Relaxed structures: SiGe

In SiGe, every Ge atom was replaced by C or Sn. Each began in the structure of SiGe, and the atoms and the lattice relaxed within its symmetry.

SiGe (P-6m2), relaxed in LDA (VASP):
{"group": "P-6m2", "cell": {"a": 3.893, "c": 6.424}, "sites": [["Ge", "2h", "1/3", "2/3", 0.1912], ["Si", "2g", 0, 0, 0.3169]]}

SiC (P-6m2), relaxed in LDA (CP2K):
{"group": "P-6m2", "cell": {"a": 3.041, "c": 5.31}, "sites": [["C", "2h", "1/3", "2/3", 0.1514], ["Si", "2g", 0, 0, 0.2783]]}

SiSn (P-6m2), relaxed in LDA (VASP):
{"group": "P-6m2", "cell": {"a": 4.208, "c": 6.937}, "sites": [["Si", "2g", 0, 0, 0.3302], ["Sn", "2h", "1/3", "2/3", 0.2024]]}
